Relaxed structures: Hf2ZrTiS8

One point defect at a time was put into Hf2ZrTiS8: S vacancy (next to 2 Hf and 1 Zr); S vacancy (next to 2 Hf and 1 Ti); Hf vacancy (site 2 of 2). The perfect cell has 24 atoms. Its lattice was held, and the atoms relaxed.

A neutral S vacancy (next to 2 Hf and 1 Zr) in Hf2ZrTiS8 (P2/m), 24-atom cell, spin-polarized, relaxed in PBE+D3(BJ) (VASP):
23
Lattice="-6.1546 3.5556 -0.0026 6.1546 3.5556 0.0026 -0.0052 -3.5556 -11.3752" pbc="T T T"
Ti 0.008 0 -11.337
S 0.968 -1.788 -9.97
S 4.165 0 -9.954
S 0.968 1.788 -9.97
S -2.008 0 -9.94
S 2.094 0 -7.165
S -1.088 1.773 -7.191
S 5.066 1.783 -7.188
Zr 0.006 0 -5.699
Zr -0.021 3.556 -5.74
Hf 3.105 1.729 -5.626
Hf -3.05 1.827 -5.629
S -2.083 0 -4.214
S -5.121 1.749 -4.233
S 1.033 1.806 -4.23
S -2.034 3.556 -4.17
S -0.959 1.784 -1.394
S -4.162 3.556 -1.445
S 1.977 3.556 -1.425
S -0.959 5.328 -1.394
Hf -3.08 1.779 -0.009
Hf 3.075 1.777 -0.006
Ti 6.138 3.556 -0.021

A neutral S vacancy (next to 2 Hf and 1 Ti) in Hf2ZrTiS8 (P2/m), 24-atom cell, spin-polarized, relaxed in PBE+D3(BJ) (VASP):
23
Lattice="-6.1546 3.5556 -0.0026 6.1546 3.5556 0.0026 -0.0052 -3.5556 -11.3752" pbc="T T T"
Ti 6.111 0 -11.359
Ti 0.146 0 -11.346
S 1.009 -1.783 -9.956
S 1.009 1.783 -9.956
S 4.117 0 -9.939
S 2.055 0 -7.169
S -1.063 1.767 -7.194
S 5.091 1.789 -7.191
S 2.067 3.556 -7.182
Zr -0.011 0 -5.69
Hf -3.091 1.779 -5.686
Hf 3.064 1.777 -5.683
Zr -0.015 3.556 -5.722
S -2.079 0 -4.198
S -5.135 1.769 -4.208
S 1.02 1.786 -4.205
S -2.071 3.556 -4.213
S 2.015 3.556 -1.502
S -4.141 3.556 -1.409
S -0.966 1.829 -1.31
S -0.966 5.282 -1.31
Hf 3.034 1.842 -0.061
Hf 3.034 5.27 -0.061

A neutral Hf vacancy (site 2 of 2) in Hf2ZrTiS8 (P2/m), 24-atom cell, spin-polarized, relaxed in PBE+D3(BJ) (VASP):
{"group": "C2/m", "cell": {"a": 12.309, "b": 7.111, "c": 12.929, "beta": 118.38}, "sites": [["Hf", "2d", 0, 0.5, 0.5], ["Hf", "4i", 0.2498, 0.5, 0.9989], ["S", "4i", 0.0992, 0.5, 0.3671], ["S", "4i", 0.1008, 0, 0.373], ["S", "4i", 0.1393, 0.5, 0.122], ["S", "4i", 0.1396, 0, 0.124], ["S", "8j", 0.0987, 0.2488, 0.8748], ["S", "8j", 0.1456, 0.2509, 0.6275], ["Ti", "4g", 0, 0.2511, 0], ["Zr", "4f", 0.25, 0.25, 0.5]]}
